Relaxed structures: Sn2PtS4Se2

In a sheet of Sn2PtS4Se2, one Se atom in 6 was replaced by P or Sb. All runs used one cell of 27 atoms, in which the atoms and the in-plane lattice relaxed.

P substituting for Se in a sheet of Sn2PtS4Se2, 1 in 6, spin-polarized, relaxed in PBE:
27
Lattice="5.6016 -9.6236 0 5.6016 9.6236 0 0 0 16.0324" pbc="T T F"
S 7.469 -4.354 6.523
S 3.732 -4.346 6.528
Se 5.649 -0.929 6.544
Se 9.288 -0.929 6.544
S 5.604 5.278 6.528
Se 1.867 -0.925 6.563
S 5.586 -7.619 6.712
S 3.75 2.005 6.712
S 7.469 2.011 6.721
Sn 5.594 -3.205 7.989
Pt 0.013 -0.002 8.022
Pt 3.721 -0.002 8.022
Pt 7.469 -0.001 8.032
Sn 3.742 6.418 7.989
Sn 7.469 6.386 8.005
Sn 3.733 -6.403 8.07
Sn 7.469 -6.342 8.081
Sn 5.603 3.22 8.07
P 1.867 0.886 9.149
S 3.721 -2.01 9.35
S 7.469 -2.008 9.344
S 5.615 7.613 9.35
S 5.586 -5.254 9.542
Se 5.593 0.903 9.481
Se 9.345 0.903 9.481
S 7.469 4.337 9.545
S 3.75 4.369 9.542

Sb substituting for Se in a sheet of Sn2PtS4Se2, 1 in 6, spin-polarized, relaxed in PBE:
27
Lattice="5.5929 -9.6581 0 5.5929 9.6581 0 0 0 16.0324" pbc="T T F"
S 3.728 -4.361 6.492
S 7.457 -4.426 6.525
Se 5.699 -0.962 6.472
Se 9.215 -0.962 6.472
S 5.593 5.298 6.492
Se 1.864 -0.89 6.571
S 5.606 -7.648 6.738
S 3.715 2.01 6.738
S 7.457 2.019 6.706
Sn 5.601 -3.224 7.935
Sn 9.313 -3.224 7.935
Pt 3.752 -0.008 7.992
Pt 7.457 0 8.009
Pt 11.162 -0.008 7.992
Sn 7.457 6.424 7.957
Sn 3.732 -6.412 8.055
Sn 7.457 -6.38 8.142
Sn 5.589 3.246 8.055
S 3.732 -2.008 9.312
S 7.457 -2.01 9.308
S 5.589 7.65 9.312
S 5.544 -5.217 9.543
Se 5.591 0.916 9.465
Se 9.324 0.916 9.465
S 3.777 4.441 9.543
S 7.457 4.375 9.508
Sb 1.864 0.787 9.7
